Relaxed structures: Sn2SSe

In Sn2SSe, every Sn atom was replaced by Cd or Pb. Each began in the structure of Sn2SSe, and the atoms and the lattice relaxed within its symmetry.

Pb2SSe (Pmn21), held on the lattice of Sn2SSe, relaxed in rev-vdW-DF2 (VASP):
{"group": "Pmn2_1", "cell": {"a": 4.112, "b": 11.515, "c": 4.403}, "sites": [["Pb", "2a", 0, 0.1208, 0.7501], ["Pb", "2a", 0, 0.6302, 0.75], ["S", "2a", 0, 0.8762, 0.75], ["Se", "2a", 0, 0.3747, 0.7499]]}
